Crystal record: Zn2SnHg2Te5 (R3m)

This crystal was built from Cd2SnHg2Te5 (R3m; itself made from CdTe by substitution) by replacing Cd by Zn.

The geometry is from PBEsol (VASP, 500 eV cutoff) under symmetry constraints. Values from r2SCAN (VASP) follow a separate relaxation.

Computing times, on virtual CPUs of a shared Intel Xeon server
Method | k-points | One run
PBEsol (VASP) | 8×8×8 | 2 min on 6 CPUs
r2SCAN (VASP) | 8×8×8 | 3.8 min on 16 CPUs
OFR2 (VASP) | 8×8×8 | 2.1 min on 12 CPUs
HSE06 (VASP) | 4×4×4 | 37 min on 16 CPUs
One run is the wall time to compute the 10-atom cell from scratch, at fixed geometry with those k-points, plus any analysis of its bands, orbitals and charges, which differs between methods.

A machine-learned potential finds that this structure, once disturbed, distorts and gains at least 156 meV per atom. The density of states is a broadened average over interpolated bands, and can be 20% or more from the value at the Fermi level itself. A review of the runs doubts the volume per atom, density of states and formation energy from r2SCAN (VASP), as this method may have relaxed the cell to another structure than the given one.

The crystal is trigonal, R3m (No. 160, hexagonal axes), with a = 4.168 Å, c = 51.966 Å. Its sites are Zn 3a (0, 0, 0.9998), 3a (0, 0, 0.3944); Sn 3a (0, 0, 0.7971); Te 3a (0, 0, 0.7009), 3a (0, 0, 0.0944), 3a (0, 0, 0.4996), 3a (0, 0, 0.9019), 3a (0, 0, 0.3061); Hg 3a (0, 0, 0.2024), 3a (0, 0, 0.6034).

Property | Method and value
Formation energy (eV/atom) | PBEsol gives −0.152, r2SCAN gives −0.184
Volume per atom (Å³) | PBEsol gives 26.06, r2SCAN gives 29.47
Density of states at E_F (states/eV per atom) | PBEsol gives 0.29, r2SCAN gives 0.17

It has no band gap in PBEsol, and the states at the Fermi level are mainly Te p. With 10×10×10 k-points in place of 8×8×8, PBEsol gives a density of states at E_F of 0.35 states/eV per atom. The machine-learned potential SevenNet-l3i5 has no result, as it relaxes the crystal to another structure.